Relaxed structures: Rb2SeCl6

In Rb2SeCl6, every Cl atom was replaced by Br or I. Each began in the structure of Rb2SeCl6, and the atoms and the lattice relaxed within its symmetry.

Rb2SeCl6 (Fm-3m), relaxed in HSE06 (VASP):
{"group": "Fm-3m", "cell": {"a": 10.202}, "sites": [["Cl", "24e", 0, 0, 0.2348], ["Rb", "8c", 0.25, 0.25, 0.25], ["Se", "4a", 0, 0, 0]]}

Rb2SeCl6 (Fm-3m), relaxed in PBEsol (VASP):
{"group": "Fm-3m", "cell": {"a": 9.968}, "sites": [["Cl", "24e", 0, 0, 0.2411], ["Rb", "8c", 0.25, 0.25, 0.25], ["Se", "4a", 0, 0, 0]]}

Rb2SeCl6 (Fm-3m), relaxed in SCAN (GPAW):
{"group": "Fm-3m", "cell": {"a": 9.941}, "sites": [["Cl", "24e", 0, 0, 0.2423], ["Rb", "8c", 0.25, 0.25, 0.25], ["Se", "4a", 0, 0, 0]]}

Rb2SeCl6 (Fm-3m), relaxed in HSEsol (VASP):
{"group": "Fm-3m", "cell": {"a": 9.959}, "sites": [["Cl", "24e", 0, 0, 0.2389], ["Rb", "8c", 0.25, 0.25, 0.25], ["Se", "4a", 0, 0, 0]]}

Rb2SeCl6 (Fm-3m), relaxed in vdW-DF-C09 (SIESTA):
{"group": "Fm-3m", "cell": {"a": 9.863}, "sites": [["Cl", "24e", 0, 0, 0.249], ["Rb", "8c", 0.25, 0.25, 0.25], ["Se", "4a", 0, 0, 0]]}

Rb2SeBr6 (Fm-3m), relaxed in HSE06 (VASP):
{"group": "Fm-3m", "cell": {"a": 10.745}, "sites": [["Br", "24e", 0, 0, 0.2387], ["Rb", "8c", 0.25, 0.25, 0.25], ["Se", "4a", 0, 0, 0]]}

Rb2SeBr6 (Fm-3m), relaxed in SCAN (GPAW):
{"group": "Fm-3m", "cell": {"a": 10.556}, "sites": [["Br", "24e", 0, 0, 0.2443], ["Rb", "8c", 0.25, 0.25, 0.25], ["Se", "4a", 0, 0, 0]]}

Rb2SeBr6 (Fm-3m), relaxed in HSEsol (VASP):
{"group": "Fm-3m", "cell": {"a": 10.476}, "sites": [["Br", "24e", 0, 0, 0.2428], ["Rb", "8c", 0.25, 0.25, 0.25], ["Se", "4a", 0, 0, 0]]}

Rb2SeBr6 (Fm-3m), relaxed in vdW-DF-C09 (SIESTA):
{"group": "Fm-3m", "cell": {"a": 10.389}, "sites": [["Br", "24e", 0, 0, 0.2521], ["Rb", "8c", 0.25, 0.25, 0.25], ["Se", "4a", 0, 0, 0]]}

Rb2SeI6 (Fm-3m), relaxed in PBEsol (VASP):
{"group": "Fm-3m", "cell": {"a": 11.249}, "sites": [["I", "24e", 0, 0, 0.2485], ["Rb", "8c", 0.25, 0.25, 0.25], ["Se", "4a", 0, 0, 0]]}

Rb2SeI6 (Fm-3m), relaxed in r2SCAN (VASP):
{"group": "Fm-3m", "cell": {"a": 11.508}, "sites": [["I", "24e", 0, 0, 0.2453], ["Rb", "8c", 0.25, 0.25, 0.25], ["Se", "4a", 0, 0, 0]]}

Rb2SeI6 (Fm-3m), relaxed in SCAN (GPAW):
{"group": "Fm-3m", "cell": {"a": 11.445}, "sites": [["I", "24e", 0, 0, 0.2462], ["Rb", "8c", 0.25, 0.25, 0.25], ["Se", "4a", 0, 0, 0]]}

Rb2SeI6 (Fm-3m), relaxed in HSEsol (VASP):
{"group": "Fm-3m", "cell": {"a": 11.275}, "sites": [["I", "24e", 0, 0, 0.2455], ["Rb", "8c", 0.25, 0.25, 0.25], ["Se", "4a", 0, 0, 0]]}

Rb2SeI6 (Fm-3m), relaxed in vdW-DF-C09 (SIESTA):
{"group": "Fm-3m", "cell": {"a": 11.223}, "sites": [["I", "24e", 0, 0, 0.2538], ["Rb", "8c", 0.25, 0.25, 0.25], ["Se", "4a", 0, 0, 0]]}

Rb2SeBr6 (Fm-3m), held on the lattice of Rb2SeCl6, relaxed in HSE06 (VASP):
{"group": "Fm-3m", "cell": {"a": 10.205}, "sites": [["Br", "24e", 0, 0, 0.2485], ["Rb", "8c", 0.25, 0.25, 0.25], ["Se", "4a", 0, 0, 0]]}

Rb2SeBr6 (Fm-3m), held on the lattice of Rb2SeCl6, relaxed in PBEsol (VASP):
{"group": "Fm-3m", "cell": {"a": 9.968}, "sites": [["Br", "24e", 0, 0, 0.2543], ["Rb", "8c", 0.25, 0.25, 0.25], ["Se", "4a", 0, 0, 0]]}

Rb2SeBr6 (Fm-3m), held on the lattice of Rb2SeCl6, relaxed in r2SCAN (VASP):
{"group": "Fm-3m", "cell": {"a": 10.054}, "sites": [["Br", "24e", 0, 0, 0.2528], ["Rb", "8c", 0.25, 0.25, 0.25], ["Se", "4a", 0, 0, 0]]}

Rb2SeBr6 (Fm-3m), held on the lattice of Rb2SeCl6, relaxed in SCAN (GPAW):
{"group": "Fm-3m", "cell": {"a": 9.941}, "sites": [["Br", "24e", 0, 0, 0.2541], ["Rb", "8c", 0.25, 0.25, 0.25], ["Se", "4a", 0, 0, 0]]}

Rb2SeBr6 (Fm-3m), held on the lattice of Rb2SeCl6, relaxed in HSEsol (VASP):
{"group": "Fm-3m", "cell": {"a": 9.96}, "sites": [["Br", "24e", 0, 0, 0.252], ["Rb", "8c", 0.25, 0.25, 0.25], ["Se", "4a", 0, 0, 0]]}

Rb2SeBr6 (Fm-3m), held on the lattice of Rb2SeCl6, relaxed in vdW-DF-C09 (SIESTA):
{"group": "Fm-3m", "cell": {"a": 9.863}, "sites": [["Br", "24e", 0, 0, 0.2594], ["Rb", "8c", 0.25, 0.25, 0.25], ["Se", "4a", 0, 0, 0]]}
